Relaxed structures: Ti2PtNiSi4

In Ti2PtNiSi4, every Ti atom was replaced by Zr, Mo or Ta. Each began in the structure of Ti2PtNiSi4, and the atoms and the lattice relaxed within its symmetry.

Ti2PtNiSi4 (Pm), relaxed in PBEsol (GPAW):
{"group": "Pm", "cell": {"a": 5.402, "b": 3.529, "c": 6.089, "beta": 91.01}, "sites": [["Ni", "1b", 0.4872, 0.5, 0.6833], ["Pt", "1a", 0.0145, 0, 0.1801], ["Si", "1a", 0.1726, 0, 0.5849], ["Si", "1a", 0.6264, 0, 0.9103], ["Si", "1b", 0.3479, 0.5, 0.0633], ["Si", "1b", 0.8595, 0.5, 0.4278], ["Ti", "1a", 0.5288, 0, 0.3252], ["Ti", "1b", 0.9632, 0.5, 0.8251]]}

Zr2PtNiSi4 (Pm), relaxed in PBEsol (GPAW):
{"group": "Pm", "cell": {"a": 5.255, "b": 3.954, "c": 5.715, "beta": 90.89}, "sites": [["Ni", "1b", 0.6393, 0.5, 0.3492], ["Pt", "1a", 0.1403, 0, 0.1432], ["Si", "1a", 0.6404, 0, 0.1133], ["Si", "1a", 0.8479, 0, 0.5082], ["Si", "1b", 0.1318, 0.5, 0.4043], ["Si", "1b", 0.3717, 0.5, 0.9898], ["Zr", "1a", 0.366, 0, 0.6549], ["Zr", "1b", 0.8627, 0.5, 0.8372]]}

Mo2PtNiSi4 (Pm), held on the lattice of Ti2PtNiSi4, relaxed in PBEsol (GPAW):
{"group": "Pm", "cell": {"a": 5.402, "b": 3.53, "c": 6.088, "beta": 90.96}, "sites": [["Mo", "1a", 0.5286, 0, 0.3226], ["Mo", "1b", 0.9647, 0.5, 0.8164], ["Ni", "1b", 0.4733, 0.5, 0.6923], ["Pt", "1a", 0.0222, 0, 0.1845], ["Si", "1a", 0.1834, 0, 0.5854], ["Si", "1a", 0.6441, 0, 0.9109], ["Si", "1b", 0.3398, 0.5, 0.0651], ["Si", "1b", 0.8439, 0.5, 0.4228]]}
